Relaxed structures: CrWN2

Biaxial strain was applied to CrWN2 in the (0001) plane. Positive strain is tensile. The atoms and the rest of the lattice relaxed, so that the only stress is the imposed one.

CrWN2 (P-6m2), -0.5% biaxial strain in the (0001) plane, spin-polarized, relaxed in PBEsol (Quantum ESPRESSO) (doubtful):
{"group": "P-6m2", "cell": {"a": 2.778, "c": 5.406}, "sites": [["Cr", "1a", 0, 0, 0], ["N", "2i", "2/3", "1/3", 0.2417], ["W", "1b", 0, 0, 0.5]]}

CrWN2 (P-6m2), -1% biaxial strain in the (0001) plane, spin-polarized, relaxed in PBEsol (Quantum ESPRESSO) (doubtful):
{"group": "P-6m2", "cell": {"a": 2.764, "c": 5.418}, "sites": [["Cr", "1a", 0, 0, 0], ["N", "2i", "2/3", "1/3", 0.2412], ["W", "1b", 0, 0, 0.5]]}

CrWN2 (P-6m2), -1.5% biaxial strain in the (0001) plane, spin-polarized, relaxed in PBEsol (Quantum ESPRESSO) (doubtful):
{"group": "P-6m2", "cell": {"a": 2.75, "c": 5.431}, "sites": [["Cr", "1a", 0, 0, 0], ["N", "2i", "2/3", "1/3", 0.2406], ["W", "1b", 0, 0, 0.5]]}

CrWN2 (P-6m2), -1.5% biaxial strain in the (0001) plane, other dimensions held, spin-polarized, relaxed in PBEsol (Quantum ESPRESSO) (doubtful):
{"group": "P-6m2", "cell": {"a": 2.75, "c": 5.395}, "sites": [["Cr", "1a", 0, 0, 0], ["N", "2i", "2/3", "1/3", 0.2402], ["W", "1b", 0, 0, 0.5]]}
